Relaxed structures: InGa2N3

In InGa2N3, every N atom was replaced by P, As or Sb. Each began in the structure of InGa2N3, and the atoms and the lattice relaxed within its symmetry.

InGa2N3 (P63mc), relaxed in PBE (VASP):
{"group": "P6_3mc", "cell": {"a": 3.336, "c": 16.403}, "sites": [["Ga", "2b", "1/3", "2/3", 0.3384], ["Ga", "2b", "1/3", "2/3", 0.9959], ["In", "2b", "1/3", "2/3", 0.6669], ["N", "2b", "1/3", "2/3", 0.1145], ["N", "2b", "1/3", "2/3", 0.4585], ["N", "2b", "1/3", "2/3", 0.8009]]}

InGa2N3 (P63mc), relaxed in LDA (CP2K):
{"group": "P6_3mc", "cell": {"a": 3.277, "c": 16.168}, "sites": [["Ga", "2b", "1/3", "2/3", 0.3384], ["Ga", "2b", "1/3", "2/3", 0.9957], ["In", "2b", "1/3", "2/3", 0.6675], ["N", "2b", "1/3", "2/3", 0.1141], ["N", "2b", "1/3", "2/3", 0.4583], ["N", "2b", "1/3", "2/3", 0.801]]}

InGa2P3 (P63mc), relaxed in PBE (VASP):
{"group": "P6_3mc", "cell": {"a": 3.987, "c": 19.774}, "sites": [["Ga", "2b", "1/3", "2/3", 0.3368], ["Ga", "2b", "1/3", "2/3", 0.997], ["In", "2b", "1/3", "2/3", 0.6677], ["P", "2b", "1/3", "2/3", 0.1174], ["P", "2b", "1/3", "2/3", 0.4582], ["P", "2b", "1/3", "2/3", 0.7979]]}

InGa2P3 (P63mc), relaxed in LDA (CP2K):
{"group": "P6_3mc", "cell": {"a": 3.906, "c": 19.424}, "sites": [["Ga", "2b", "1/3", "2/3", 0.3369], ["Ga", "2b", "1/3", "2/3", 0.9968], ["In", "2b", "1/3", "2/3", 0.6681], ["P", "2b", "1/3", "2/3", 0.1172], ["P", "2b", "1/3", "2/3", 0.4581], ["P", "2b", "1/3", "2/3", 0.798]]}

InGa2As3 (P63mc), relaxed in PBE (VASP):
{"group": "P6_3mc", "cell": {"a": 4.157, "c": 20.616}, "sites": [["As", "2b", "1/3", "2/3", 0.118], ["As", "2b", "1/3", "2/3", 0.4582], ["As", "2b", "1/3", "2/3", 0.7975], ["Ga", "2b", "1/3", "2/3", 0.3366], ["Ga", "2b", "1/3", "2/3", 0.9972], ["In", "2b", "1/3", "2/3", 0.6676]]}
